Relaxed structures: AlP

Biaxial strain was applied to AlP in the (111) plane. Positive strain is tensile. The atoms and the rest of the lattice relaxed, so that the only stress is the imposed one.

AlP (F-43m), +1% biaxial strain in the (111) plane, relaxed in PBEsol (VASP):
{"group": "R3m", "cell": {"a": 3.907, "c": 9.424}, "sites": [["Al", "3a", 0, 0, 0.0008], ["P", "3a", 0, 0, 0.7492]]}

AlP (F-43m), +2% biaxial strain in the (111) plane, relaxed in PBEsol (VASP):
{"group": "R3m", "cell": {"a": 3.946, "c": 9.373}, "sites": [["Al", "3a", 0, 0, 0.0015], ["P", "3a", 0, 0, 0.7485]]}

AlP (F-43m), +3% biaxial strain in the (111) plane, relaxed in PBEsol (VASP):
{"group": "R3m", "cell": {"a": 3.985, "c": 9.325}, "sites": [["Al", "3a", 0, 0, 0.0022], ["P", "3a", 0, 0, 0.7478]]}

AlP (F-43m), +3% biaxial strain in the (111) plane, other dimensions held, relaxed in PBEsol (VASP):
{"group": "R3m", "cell": {"a": 3.985, "c": 9.476}, "sites": [["Al", "3a", 0, 0, 0.0013], ["P", "3a", 0, 0, 0.7487]]}
